Relaxed structures: Pb5S2Se3

Biaxial strain was applied to Pb5S2Se3 in the (001) plane. Positive strain is tensile. The atoms and the rest of the lattice relaxed, so that the only stress is the imposed one.

Pb5S2Se3 (I4/mmm), relaxed in HSE06 (our DFT code):
{"group": "I4/mmm", "cell": {"a": 4.311, "c": 30.437}, "sites": [["Pb", "2a", 0, 0, 0], ["Pb", "4e", 0, 0, 0.2023], ["Pb", "4e", 0, 0, 0.3977], ["S", "4e", 0, 0, 0.299], ["Se", "2b", 0, 0, 0.5], ["Se", "4e", 0, 0, 0.1013]]}

Pb5S2Se3 (I4/mmm), relaxed in AM05 (VASP):
{"group": "I4/mmm", "cell": {"a": 4.27, "c": 30.154}, "sites": [["Pb", "2a", 0, 0, 0], ["Pb", "4e", 0, 0, 0.2022], ["Pb", "4e", 0, 0, 0.3977], ["S", "4e", 0, 0, 0.2992], ["Se", "2b", 0, 0, 0.5], ["Se", "4e", 0, 0, 0.1013]]}

Pb5S2Se3 (I4/mmm), relaxed in mBEEF (VASP):
{"group": "I4/mmm", "cell": {"a": 4.319, "c": 30.495}, "sites": [["Pb", "2a", 0, 0, 0], ["Pb", "4e", 0, 0, 0.2023], ["Pb", "4e", 0, 0, 0.3977], ["S", "4e", 0, 0, 0.2989], ["Se", "2b", 0, 0, 0.5], ["Se", "4e", 0, 0, 0.1014]]}

Pb5S2Se3 (I4/mmm), -1.5% biaxial strain in the (001) plane, relaxed in HSE06 (our DFT code):
{"group": "I4/mmm", "cell": {"a": 4.247, "c": 30.542}, "sites": [["Pb", "2a", 0, 0, 0], ["Pb", "4e", 0, 0, 0.2022], ["Pb", "4e", 0, 0, 0.3977], ["S", "4e", 0, 0, 0.2991], ["Se", "2b", 0, 0, 0.5], ["Se", "4e", 0, 0, 0.1013]]}

Pb5S2Se3 (I4/mmm), -1.5% biaxial strain in the (001) plane, relaxed in PBEsol (our DFT code):
{"group": "I4/mmm", "cell": {"a": 4.199, "c": 30.182}, "sites": [["Pb", "2a", 0, 0, 0], ["Pb", "4e", 0, 0, 0.2022], ["Pb", "4e", 0, 0, 0.3978], ["S", "4e", 0, 0, 0.2993], ["Se", "2b", 0, 0, 0.5], ["Se", "4e", 0, 0, 0.1013]]}

Pb5S2Se3 (I4/mmm), -1.5% biaxial strain in the (001) plane, relaxed in r2SCAN (our DFT code):
{"group": "I4/mmm", "cell": {"a": 4.251, "c": 30.572}, "sites": [["Pb", "2a", 0, 0, 0], ["Pb", "4e", 0, 0, 0.2022], ["Pb", "4e", 0, 0, 0.3977], ["S", "4e", 0, 0, 0.2991], ["Se", "2b", 0, 0, 0.5], ["Se", "4e", 0, 0, 0.1013]]}

Pb5S2Se3 (I4/mmm), -1.5% biaxial strain in the (001) plane, relaxed in AM05 (VASP):
{"group": "I4/mmm", "cell": {"a": 4.206, "c": 30.24}, "sites": [["Pb", "2a", 0, 0, 0], ["Pb", "4e", 0, 0, 0.2022], ["Pb", "4e", 0, 0, 0.3978], ["S", "4e", 0, 0, 0.2992], ["Se", "2b", 0, 0, 0.5], ["Se", "4e", 0, 0, 0.1013]]}

Pb5S2Se3 (I4/mmm), -1.5% biaxial strain in the (001) plane, relaxed in mBEEF (VASP):
{"group": "I4/mmm", "cell": {"a": 4.254, "c": 30.615}, "sites": [["Pb", "2a", 0, 0, 0], ["Pb", "4e", 0, 0, 0.2022], ["Pb", "4e", 0, 0, 0.3977], ["S", "4e", 0, 0, 0.2989], ["Se", "2b", 0, 0, 0.5], ["Se", "4e", 0, 0, 0.1013]]}

Pb5S2Se3 (I4/mmm), +1.5% biaxial strain in the (001) plane, relaxed in HSE06 (our DFT code):
{"group": "I4/mmm", "cell": {"a": 4.376, "c": 30.332}, "sites": [["Pb", "2a", 0, 0, 0], ["Pb", "4e", 0, 0, 0.2024], ["Pb", "4e", 0, 0, 0.3977], ["S", "4e", 0, 0, 0.299], ["Se", "2b", 0, 0, 0.5], ["Se", "4e", 0, 0, 0.1014]]}

Pb5S2Se3 (I4/mmm), +1.5% biaxial strain in the (001) plane, relaxed in PBEsol (our DFT code):
{"group": "I4/mmm", "cell": {"a": 4.327, "c": 30.017}, "sites": [["Pb", "2a", 0, 0, 0], ["Pb", "4e", 0, 0, 0.2023], ["Pb", "4e", 0, 0, 0.3977], ["S", "4e", 0, 0, 0.2993], ["Se", "2b", 0, 0, 0.5], ["Se", "4e", 0, 0, 0.1013]]}

Pb5S2Se3 (I4/mmm), +1.5% biaxial strain in the (001) plane, relaxed in r2SCAN (our DFT code):
{"group": "I4/mmm", "cell": {"a": 4.38, "c": 30.366}, "sites": [["Pb", "2a", 0, 0, 0], ["Pb", "4e", 0, 0, 0.2024], ["Pb", "4e", 0, 0, 0.3977], ["S", "4e", 0, 0, 0.2991], ["Se", "2b", 0, 0, 0.5], ["Se", "4e", 0, 0, 0.1014]]}

Pb5S2Se3 (I4/mmm), +1.5% biaxial strain in the (001) plane, relaxed in AM05 (VASP):
{"group": "I4/mmm", "cell": {"a": 4.335, "c": 30.068}, "sites": [["Pb", "2a", 0, 0, 0], ["Pb", "4e", 0, 0, 0.2023], ["Pb", "4e", 0, 0, 0.3977], ["S", "4e", 0, 0, 0.2992], ["Se", "2b", 0, 0, 0.5], ["Se", "4e", 0, 0, 0.1013]]}

Pb5S2Se3 (I4/mmm), +1.5% biaxial strain in the (001) plane, relaxed in mBEEF (VASP):
{"group": "I4/mmm", "cell": {"a": 4.383, "c": 30.388}, "sites": [["Pb", "2a", 0, 0, 0], ["Pb", "4e", 0, 0, 0.2025], ["Pb", "4e", 0, 0, 0.3976], ["S", "4e", 0, 0, 0.2988], ["Se", "2b", 0, 0, 0.5], ["Se", "4e", 0, 0, 0.1014]]}

Pb5S2Se3 (I4/mmm), +3% biaxial strain in the (001) plane, relaxed in HSE06 (our DFT code):
{"group": "I4/mmm", "cell": {"a": 4.441, "c": 30.229}, "sites": [["Pb", "2a", 0, 0, 0], ["Pb", "4e", 0, 0, 0.2025], ["Pb", "4e", 0, 0, 0.3977], ["S", "4e", 0, 0, 0.299], ["Se", "2b", 0, 0, 0.5], ["Se", "4e", 0, 0, 0.1014]]}

Pb5S2Se3 (I4/mmm), +3% biaxial strain in the (001) plane, relaxed in PBEsol (our DFT code):
{"group": "I4/mmm", "cell": {"a": 4.391, "c": 29.934}, "sites": [["Pb", "2a", 0, 0, 0], ["Pb", "4e", 0, 0, 0.2024], ["Pb", "4e", 0, 0, 0.3977], ["S", "4e", 0, 0, 0.2992], ["Se", "2b", 0, 0, 0.5], ["Se", "4e", 0, 0, 0.1014]]}

Pb5S2Se3 (I4/mmm), +3% biaxial strain in the (001) plane, relaxed in r2SCAN (our DFT code):
{"group": "I4/mmm", "cell": {"a": 4.445, "c": 30.265}, "sites": [["Pb", "2a", 0, 0, 0], ["Pb", "4e", 0, 0, 0.2024], ["Pb", "4e", 0, 0, 0.3977], ["S", "4e", 0, 0, 0.2991], ["Se", "2b", 0, 0, 0.5], ["Se", "4e", 0, 0, 0.1014]]}

Pb5S2Se3 (I4/mmm), +3% biaxial strain in the (001) plane, relaxed in AM05 (VASP):
{"group": "I4/mmm", "cell": {"a": 4.399, "c": 29.981}, "sites": [["Pb", "2a", 0, 0, 0], ["Pb", "4e", 0, 0, 0.2024], ["Pb", "4e", 0, 0, 0.3977], ["S", "4e", 0, 0, 0.2992], ["Se", "2b", 0, 0, 0.5], ["Se", "4e", 0, 0, 0.1014]]}

Pb5S2Se3 (I4/mmm), +3% biaxial strain in the (001) plane, relaxed in mBEEF (VASP):
{"group": "I4/mmm", "cell": {"a": 4.448, "c": 30.273}, "sites": [["Pb", "2a", 0, 0, 0], ["Pb", "4e", 0, 0, 0.2026], ["Pb", "4e", 0, 0, 0.3976], ["S", "4e", 0, 0, 0.2988], ["Se", "2b", 0, 0, 0.5], ["Se", "4e", 0, 0, 0.1014]]}

Pb5S2Se3 (I4/mmm), +3% biaxial strain in the (001) plane, other dimensions held, relaxed in HSE06 (our DFT code):
{"group": "I4/mmm", "cell": {"a": 4.441, "c": 30.437}, "sites": [["Pb", "2a", 0, 0, 0], ["Pb", "4e", 0, 0, 0.2026], ["Pb", "4e", 0, 0, 0.3976], ["S", "4e", 0, 0, 0.2988], ["Se", "2b", 0, 0, 0.5], ["Se", "4e", 0, 0, 0.1014]]}

Pb5S2Se3 (I4/mmm), +3% biaxial strain in the (001) plane, other dimensions held, relaxed in PBEsol (our DFT code):
{"group": "I4/mmm", "cell": {"a": 4.391, "c": 30.101}, "sites": [["Pb", "2a", 0, 0, 0], ["Pb", "4e", 0, 0, 0.2024], ["Pb", "4e", 0, 0, 0.3977], ["S", "4e", 0, 0, 0.2992], ["Se", "2b", 0, 0, 0.5], ["Se", "4e", 0, 0, 0.1014]]}

Pb5S2Se3 (I4/mmm), +3% biaxial strain in the (001) plane, other dimensions held, relaxed in r2SCAN (our DFT code):
{"group": "I4/mmm", "cell": {"a": 4.445, "c": 30.468}, "sites": [["Pb", "2a", 0, 0, 0], ["Pb", "4e", 0, 0, 0.2025], ["Pb", "4e", 0, 0, 0.3976], ["S", "4e", 0, 0, 0.2989], ["Se", "2b", 0, 0, 0.5], ["Se", "4e", 0, 0, 0.1014]]}

Pb5S2Se3 (I4/mmm), +3% biaxial strain in the (001) plane, other dimensions held, relaxed in AM05 (VASP):
{"group": "I4/mmm", "cell": {"a": 4.399, "c": 30.153}, "sites": [["Pb", "2a", 0, 0, 0], ["Pb", "4e", 0, 0, 0.2024], ["Pb", "4e", 0, 0, 0.3977], ["S", "4e", 0, 0, 0.2991], ["Se", "2b", 0, 0, 0.5], ["Se", "4e", 0, 0, 0.1014]]}

Pb5S2Se3 (I4/mmm), +3% biaxial strain in the (001) plane, other dimensions held, relaxed in mBEEF (VASP):
{"group": "I4/mmm", "cell": {"a": 4.448, "c": 30.495}, "sites": [["Pb", "2a", 0, 0, 0], ["Pb", "4e", 0, 0, 0.2027], ["Pb", "4e", 0, 0, 0.3977], ["S", "4e", 0, 0, 0.2987], ["Se", "2b", 0, 0, 0.5], ["Se", "4e", 0, 0, 0.1014]]}
